Tetragonal CuAsN2 from first principles

CuAsN2 was modelled from CuPN2 (I-42d) by replacing P by As.

Method
LDA: plane-wave DFT (VASP), gave the structure
PET-MAD-S 1.6: machine-learned potential, relaxed for itself

Computing times, on virtual CPUs of a shared server
Method | k-points | One run
LDA (VASP) | 11×11×11 | 3 min on 1 CPU
r2SCAN+rVV10 (VASP) | 11×11×11 | 11 min on 6 CPUs
PET-MAD-S 1.6 | n/a | under 1 s on 1 CPU
One run is the wall time to compute the 8-atom cell from scratch, at fixed geometry with those k-points, plus any analysis of its bands, orbitals and charges, which differs between methods.

Structure
data_CuAsN2
_symmetry_space_group_name_H-M 'I-42d'
_symmetry_Int_Tables_number 122
_cell_length_a 4.513
_cell_length_b 4.513
_cell_length_c 8.495
_cell_angle_alpha 90
_cell_angle_beta 90
_cell_angle_gamma 90
loop_
_atom_site_label
_atom_site_fract_x
_atom_site_fract_y
_atom_site_fract_z
N1 0.25 0.2857 0.375
As1 0 0 0
Cu1 0 0 0.5

Cu has 4 N at 2.02 Å; As has 4 N at 1.83 Å.

Stability
At 0 K, PET-MAD-S 1.6 finds no imaginary vibration in a supercell of 64 atoms. In LDA it is unstable against its elements.

Properties
Formation energy (eV/atom): LDA gives 0.186, PET-MAD-S 1.6 gives 0.366
Volume per atom (Å³): LDA gives 10.81, PET-MAD-S 1.6 gives 11.00
Bulk modulus (GPa): PET-MAD-S 1.6 gives 164

It has no band gap in LDA. In GPAW, LDA gives a formation energy of 0.234 eV/atom.